Crystal record: AgCu (P21/m)

The starting structure is that of Cu (Fm-3m), with 1/2 of the Cu replaced by Ag in one ordered arrangement.

Method
Structure relaxed by r2SCAN in the program VASP. Relaxed separately: PBEsol (VASP) and the machine-learned potential MACE-MPA-0.

Computing times, on virtual CPUs of a shared AMD EPYC server
Method | k-points | One run
r2SCAN (VASP) | 6×13×7 | not given
r2SCAN (GPAW) | 6×13×7 | 8.6 min on 8 CPUs
PBEsol (VASP) | 6×13×7 | not given
TM (VASP) | 6×13×7 | not given
r2SCAN+rVV10 (VASP) | 6×13×7 | not given
MACE-MPA-0 | n/a | under 1 s on 1 CPU
One run is the wall time to compute the 8-atom cell from scratch, at fixed geometry with those k-points, plus any analysis of its bands, orbitals and charges, which differs between methods.

The density of states is a broadened average over interpolated bands, and can be 20% or more from the value at the Fermi level itself. The k-mesh alone can make changes of about 3% in the density of states, so its trend here is hardly resolved.

Structure
data_AgCu
_symmetry_space_group_name_H-M 'P21/m'
_symmetry_Int_Tables_number 11
_cell_length_a 6.839
_cell_length_b 2.797
_cell_length_c 6.933
_cell_angle_alpha 90
_cell_angle_beta 119.3
_cell_angle_gamma 90
loop_
_atom_site_label
_atom_site_fract_x
_atom_site_fract_y
_atom_site_fract_z
Cu1 0.4978 0.25 0.1502
Cu2 0.1729 0.25 0.5919
Ag1 0.8867 0.25 0.1127
Ag2 0.3062 0.75 0.3514

Stability
At 0 K, MACE-MPA-0 finds no imaginary vibration in a supercell of 32 atoms. In r2SCAN it is unstable against its elements.

Properties
Method | Formation energy (eV/atom) | Volume per atom (Å³) | Bulk modulus (GPa) | Density of states at E_F (states/eV per atom)
r2SCAN | 0.095 | 14.46 | n/a | 0.30
PBEsol | 0.082 | 14.07 | n/a | 0.31
MACE-MPA-0 | 0.081 | 15.12 | 99 | n/a

It has no band gap in r2SCAN. The force field EAM disagrees on the bulk modulus, giving 128 GPa.